Computed properties of CaZr2TeO8 (Cmmm)

The starting structure is a calculated one from the Alexandria database (agm004900997).

Method
The geometry is from r2SCAN (our DFT code, 500 eV cutoff) under symmetry constraints. Values from PBEsol (our DFT code) and the machine-learned potential MACE-MPA-0 follow a separate relaxation.

Computing times, on virtual CPUs of a shared AMD EPYC server
Method | k-points | One run
r2SCAN (our DFT code) | 5×5×4 | 40 s on 1 CPU
r2SCAN (VASP) | 5×5×4 | not given
PBEsol (our DFT code) | 5×5×4 | 28 s on 1 CPU
r2SCAN+rVV10 (VASP) | 5×5×4 | not given
TASK (GPAW) | 5×5×4 | not given
TPSSh (VASP) | 3×3×2 | not given
HSE06 (our DFT code) | 3×3×2 | 39 s on 1 CPU
HSE06 (VASP) | 3×3×2 | not given
MACE-MPA-0 | n/a | under 1 s on 1 CPU
One run is the wall time to compute the 12-atom cell from scratch, at fixed geometry with those k-points, plus any analysis of its bands, orbitals and charges, which differs between methods.

Structure
The crystal is orthorhombic (Cmmm). Its primitive cell in JSON:
{"lattice_angstrom": [[3.3796, -3.4445, 0.0], [3.3796, 3.4445, 0.0], [0.0, 0.0, 6.6051]], "species": ["O", "O", "O", "O", "O", "O", "O", "O", "Ca", "Zr", "Zr", "Te"], "fractional": [[0.6796, 0.3204, 0.0], [0.3204, 0.6796, 0.0], [0.715, 0.285, 0.5], [0.285, 0.715, 0.5], [0.195, 0.195, 0.2895], [0.805, 0.805, 0.7105], [0.805, 0.805, 0.2895], [0.195, 0.195, 0.7105], [0.0, 0.0, 0.0], [0.5, 0.5, 0.2443], [0.5, 0.5, 0.7557], [0.0, 0.0, 0.5]]}

Ca has 6 O at 2.21 to 2.32 Å; Zr has 6 O at 2.03 to 2.25 Å; Te has 6 O at 1.92 to 1.96 Å.

Stability
At 0 K, PBEsol finds no imaginary vibration at the zone centre.

Properties
Method | Formation energy (eV/atom) | Bulk modulus (GPa) | Shear modulus (GPa)
r2SCAN | −2.797 | n/a | n/a
PBEsol | −2.628 | 176 | 81
MACE-MPA-0 | −2.689 | 154 | 71